Crystal record: Ba2LuPdO6 (Fm-3m)

Ba2LuPdO6 was derived from Ba2YPdO6 (Fm-3m) by replacing Y by Lu.

r2SCAN: meta-GGA DFT (our DFT code), gave the structure
HSE06: hybrid DFT (our DFT code), at the r2SCAN geometry
PBEsol: plane-wave DFT (our DFT code), relaxed for itself

Computing times, on virtual CPUs of a shared AMD EPYC server
Method | k-points | One run
r2SCAN (our DFT code) | 7×7×7 | 39 s on 1 CPU
r2SCAN (GPAW) | 7×7×7 | not given
PBEsol (our DFT code) | 7×7×7 | 22 s on 1 CPU
r2SCAN+rVV10 (our DFT code) | 7×7×7 | 19 s on 1 CPU
HSE06 (our DFT code) | 7×7×7 | 35 s on 8 CPUs
HSEsol (our DFT code) | 7×7×7 | 34 s on 8 CPUs
One run is the wall time to compute the 10-atom cell from scratch, at fixed geometry with those k-points, plus any analysis of its bands, orbitals and charges, which differs between methods.

HSE06 tends to make a metal's bands too wide and its moments too large, so a GGA is often nearer to measurement. The density of states is a broadened average over interpolated bands, and can be 20% or more from the value at the Fermi level itself.

The crystal is cubic (Fm-3m). Its primitive cell in JSON:
{"lattice_angstrom": [[0.0, 4.1379, 4.1379], [4.1379, 0.0, 4.1379], [4.1379, 4.1379, 0.0]], "species": ["O", "O", "O", "O", "O", "O", "Lu", "Pd", "Ba", "Ba"], "fractional": [[0.7393, 0.2607, 0.2607], [0.2607, 0.7393, 0.7393], [0.2607, 0.7393, 0.2607], [0.7393, 0.2607, 0.7393], [0.2607, 0.2607, 0.7393], [0.7393, 0.7393, 0.2607], [0.0, 0.0, 0.0], [0.5, 0.5, 0.5], [0.25, 0.25, 0.25], [0.75, 0.75, 0.75]]}

Property | Method and value
Formation energy (eV/atom) | r2SCAN gives −2.393, PBEsol gives −2.262
Volume per atom (Å³) | r2SCAN gives 14.17, PBEsol gives 13.88
Bulk modulus (GPa) | PBEsol gives 147
Density of states at E_F (states/eV per atom) | r2SCAN gives 0.96, HSE06 gives 0.87, PBEsol gives 0.89
Shear modulus (GPa) | PBEsol gives 80

It has no band gap in r2SCAN, and the states at the Fermi level are mainly O p and Pd d. It has none in HSE06 or HSEsol either.

At 0 K, PBEsol finds no imaginary vibration in a supercell of 80 atoms.